Relaxed structures: CuBSe2

In CuBSe2, one B atom in 8 was replaced by Zn or Ge. All runs used one cell of 32 atoms, in which the atoms and the lattice relaxed.

Zn substituting for B in CuBSe2 (I-42d), 1 in 8, relaxed in r2SCAN (VASP):
{"group": "I-4", "cell": {"a": 7.522, "c": 19.762}, "sites": [["B", "2b", 0, 0, 0.5], ["B", "2c", 0, 0.5, 0.25], ["B", "2d", 0, 0.5, 0.75], ["B", "8g", 0.2356, 0.2456, 0.6283], ["Cu", "4e", 0, 0, 0.2421], ["Cu", "4f", 0, 0.5, 0.0008], ["Cu", "8g", 0.2487, 0.2497, 0.3729], ["Se", "8g", 0.0167, 0.2645, 0.6928], ["Se", "8g", 0.0217, 0.7748, 0.437], ["Se", "8g", 0.0281, 0.2783, 0.1861], ["Se", "8g", 0.0296, 0.7483, 0.9283], ["Zn", "2a", 0, 0, 0]]}

Zn substituting for B in CuBSe2 (I-42d), 1 in 8, relaxed in PBEsol (GPAW):
{"group": "I-4", "cell": {"a": 7.463, "c": 19.721}, "sites": [["B", "2b", 0, 0, 0.5], ["B", "2c", 0, 0.5, 0.25], ["B", "2d", 0, 0.5, 0.75], ["B", "8g", 0.2354, 0.2449, 0.6283], ["Cu", "4e", 0, 0, 0.2417], ["Cu", "4f", 0, 0.5, 0.0012], ["Cu", "8g", 0.2481, 0.2499, 0.3727], ["Se", "8g", 0.0161, 0.2638, 0.6929], ["Se", "8g", 0.0212, 0.7743, 0.4371], ["Se", "8g", 0.0279, 0.2782, 0.1859], ["Se", "8g", 0.0286, 0.7478, 0.9282], ["Zn", "2a", 0, 0, 0]]}

Ge substituting for B in CuBSe2 (I-42d), 1 in 8, relaxed in r2SCAN (VASP):
{"group": "I-4", "cell": {"a": 7.539, "c": 19.911}, "sites": [["B", "2b", 0, 0, 0.5], ["B", "2c", 0, 0.5, 0.25], ["B", "2d", 0, 0.5, 0.75], ["B", "8g", 0.2324, 0.2415, 0.63], ["Cu", "4e", 0, 0, 0.2406], ["Cu", "4f", 0, 0.5, 0.0043], ["Cu", "8g", 0.2473, 0.2521, 0.372], ["Ge", "2a", 0, 0, 0], ["Se", "8g", 0.0146, 0.263, 0.6939], ["Se", "8g", 0.0216, 0.7765, 0.4366], ["Se", "8g", 0.0299, 0.7359, 0.9257], ["Se", "8g", 0.0305, 0.2791, 0.1862]]}

Ge substituting for B in CuBSe2 (I-42d), 1 in 8, relaxed in PBEsol (GPAW):
{"group": "I-4", "cell": {"a": 7.484, "c": 19.849}, "sites": [["B", "2b", 0, 0, 0.5], ["B", "2c", 0, 0.5, 0.25], ["B", "2d", 0, 0.5, 0.75], ["B", "8g", 0.2313, 0.2407, 0.6301], ["Cu", "4e", 0, 0, 0.2398], ["Cu", "4f", 0, 0.5, 0.0051], ["Cu", "8g", 0.2473, 0.7475, 0.128], ["Ge", "2a", 0, 0, 0], ["Se", "8g", 0.0133, 0.2621, 0.6941], ["Se", "8g", 0.021, 0.7765, 0.4364], ["Se", "8g", 0.0297, 0.7339, 0.9257], ["Se", "8g", 0.0308, 0.2793, 0.1859]]}
